Computed properties of Cr3CoAs4 (P2/m)

Cr3CoAs4 was derived from Cr3FeAs4 (P2/m; itself made from CrAs by substitution) by replacing Fe by Co.

VASP relaxed the cell in PBEsol, with PBE PAW potentials (Cr_pv, Co, As), a 500 eV cutoff, Gaussian smearing of 0.1 eV. That geometry also served for revPBE (our DFT code). A copy was also relaxed with the machine-learned potential PET-OMat-S.

Computing times, on virtual CPUs of a shared Intel Xeon (Granite Rapids) server
Method | k-points | One run
PBEsol (VASP) | 8×11×7 | not given
revPBE (our DFT code) | 8×11×7 | 5.8 min on 2 CPUs
PET-OMat-S | n/a | under 1 s on 1 CPU
One run is the wall time to compute the 8-atom cell from scratch, at fixed geometry with those k-points, plus any analysis of its bands, orbitals and charges, which differs between methods.

A machine-learned potential finds that this structure, once disturbed, distorts and gains at least 38 meV per atom. The density of states is a broadened average over interpolated bands, and can be 20% or more from the value at the Fermi level itself. The spins were started parallel, and another order may lie lower.

Property | PBEsol | PET-OMat-S | revPBE
Formation energy (eV/atom) | −0.159 | −0.154 | n/a
Spin moment per atom (μB) | 0.85 | n/a | 0.91
Volume per atom (Å³) | 14.80 | 15.66 | n/a
Bulk modulus (GPa) | n/a | 95 | n/a
Density of states at E_F (states/eV per atom) | 0.76 | n/a | 0.69

It has no band gap in PBEsol, and the states at the Fermi level are mainly Cr d and Co d.

At 0 K, PET-OMat-S finds it unstable, with imaginary vibration at the zone centre (down to 100i cm⁻¹).

The crystal is monoclinic (P2/m). Its primitive cell in fractional coordinates:
a, b, c = 5.38, 3.564, 6.176 Å; α, β, γ = 90°, 89.92°, 90°
Cr 0 0 0
Cr 0.5 0 0
Cr 0.5 0.5 0.5
Co 0 0.5 0.5
As 0.7651 0 0.6619
As 0.2457 0.5 0.8293
As 0.7543 0.5 0.1707
As 0.2349 0 0.3381